Relaxed structures: NbVFe2

One point defect at a time was put into NbVFe2: V vacancy; Nb vacancy. The perfect cell has 32 atoms. Its lattice was held, and the atoms relaxed.

A neutral V vacancy in NbVFe2 (P4/mmm), 32-atom cell, spin-polarized, relaxed in r2SCAN (doubtful):
{"group": "I4/mmm", "cell": {"a": 8.382, "c": 12.465}, "sites": [["Fe", "16n", 0, 0.2438, 0.1106], ["Fe", "16n", 0, 0.2509, 0.3862], ["Nb", "4d", 0, 0.5, 0.25], ["Nb", "4e", 0, 0, 0.2512], ["Nb", "8f", 0.25, 0.25, 0.25], ["V", "2b", 0, 0, 0.5], ["V", "4c", 0, 0.5, 0], ["V", "8h", 0.2498, 0.2498, 0.5]]}

A neutral V vacancy in NbVFe2 (P4/mmm), 32-atom cell, spin-polarized, relaxed in PBEsol (doubtful: it relaxed to a cell whose proportions differ from the given one's by over 8%):
{"group": "I4/mmm", "cell": {"a": 7.894, "c": 12.804}, "sites": [["Fe", "16n", 0, 0.2481, 0.1069], ["Fe", "16n", 0, 0.2487, 0.3942], ["Nb", "4d", 0, 0.5, 0.25], ["Nb", "4e", 0, 0, 0.2499], ["Nb", "8f", 0.25, 0.25, 0.25], ["V", "2b", 0, 0, 0.5], ["V", "4c", 0, 0.5, 0], ["V", "8h", 0.2417, 0.2417, 0]]}

A neutral Nb vacancy in NbVFe2 (P4/mmm), 32-atom cell, spin-polarized, relaxed in r2SCAN (doubtful):
{"group": "I4/mmm", "cell": {"a": 8.382, "c": 12.465}, "sites": [["Fe", "16n", 0, 0.2439, 0.1363], ["Fe", "16n", 0, 0.2503, 0.366], ["Nb", "2b", 0, 0, 0.5], ["Nb", "4c", 0, 0.5, 0], ["Nb", "8h", 0.2405, 0.2405, 0], ["V", "4d", 0, 0.5, 0.25], ["V", "4e", 0, 0, 0.2496], ["V", "8f", 0.25, 0.25, 0.25]]}

A neutral Nb vacancy in NbVFe2 (P4/mmm), 32-atom cell, spin-polarized, relaxed in PBEsol (doubtful: it relaxed to a cell whose proportions differ from the given one's by over 8%):
{"group": "I4/mmm", "cell": {"a": 7.894, "c": 12.804}, "sites": [["Fe", "16n", 0, 0.2482, 0.151], ["Fe", "16n", 0, 0.25, 0.3701], ["Nb", "2b", 0, 0, 0.5], ["Nb", "4c", 0, 0.5, 0], ["Nb", "8h", 0.213, 0.213, 0], ["V", "4d", 0, 0.5, 0.25], ["V", "4e", 0, 0, 0.2587], ["V", "8f", 0.25, 0.25, 0.25]]}
